Relaxed structures: Cr4GaAlC2

In Cr4GaAlC2, every Al atom was replaced by Si, In or Tl. Each began in the structure of Cr4GaAlC2, and the atoms and the lattice relaxed within its symmetry.

Cr4GaAlC2 (P-6m2), relaxed in PBEsol (VASP):
{"group": "P-6m2", "cell": {"a": 2.821, "c": 12.497}, "sites": [["Al", "1b", 0, 0, 0.5], ["C", "2i", "2/3", "1/3", 0.2485], ["Cr", "2g", 0, 0, 0.1635], ["Cr", "2h", "1/3", "2/3", 0.3332], ["Ga", "1c", "1/3", "2/3", 0]]}

Cr4GaInC2 (P-6m2), held on the lattice of Cr4GaAlC2, relaxed in PBEsol (VASP):
{"group": "P-6m2", "cell": {"a": 2.821, "c": 12.496}, "sites": [["C", "2i", "2/3", "1/3", 0.2407], ["Cr", "2g", 0, 0, 0.157], ["Cr", "2h", "1/3", "2/3", 0.3225], ["Ga", "1c", "1/3", "2/3", 0], ["In", "1b", 0, 0, 0.5]]}
